Trigonal Mg2Pb2SnS5 from first principles

The starting structure is that of PbS (Fm-3m), with 2/5 of the Pb replaced by Mg and 1/5 of the Pb replaced by Sn in one ordered arrangement.

The geometry is from PBEsol (our DFT code, 420 eV cutoff) under symmetry constraints. Single-point runs followed with the hybrid HSE06 (VASP). Values from the machine-learned potential MACE-MPA-0 follow a separate relaxation.

Computing times, on virtual CPUs of a shared AMD EPYC server
Method | k-points | One run
PBEsol (our DFT code) | 7×7×7 | 75 s on 1 CPU
r2SCAN (VASP) | 7×7×7 | not given
TASK (VASP) | 7×7×7 | not given
HSE06 (VASP) | 4×4×4 | not given
MACE-MPA-0 | n/a | under 1 s on 1 CPU
One run is the wall time to compute the 10-atom cell from scratch, at fixed geometry with those k-points, plus any analysis of its bands, orbitals and charges, which differs between methods.

Spin-orbit coupling is left out of the properties listed below, though the crystal holds Pb. The formation energy's elemental references include the S8 molecule.

The crystal is trigonal (R-3m). Its primitive cell in fractional coordinates:
a, b, c = 3.929, 3.929, 16.587 Å; α, β, γ = 90°, 96.8°, 120°
Mg 0.3918 0.6959 0.0877
Mg 0.6082 0.3041 0.9123
S 0 0 0
S 0.2191 0.6095 0.8286
S 0.4026 0.2013 0.6038
S 0.5974 0.7987 0.3962
S 0.7809 0.3905 0.1714
Sn 0 0.5 0.5
Pb 0.8101 0.9051 0.7151
Pb 0.1899 0.0949 0.2849

Mg has 6 S at 2.65 to 2.69 Å; Sn has 6 S at 2.84 Å; Pb has 6 S at 2.91 to 2.94 Å.

At 0 K, PBEsol finds no imaginary vibration at the zone centre.

Property | PBEsol | HSE06 | MACE-MPA-0
Band gap (eV) | 0.00 | 0.37 | n/a
Formation energy (eV/atom) | −0.864 | n/a | −0.811
Volume per atom (Å³) | 21.97 | n/a | 22.81
Bulk modulus (GPa) | 65 | n/a | 56
Shear modulus (GPa) | 34 | n/a | 27
Debye temperature from elasticity (K) | 292 | n/a | 260

It has no band gap in PBEsol. TASK in the program VASP disagrees on the band gap, giving 0.62 eV.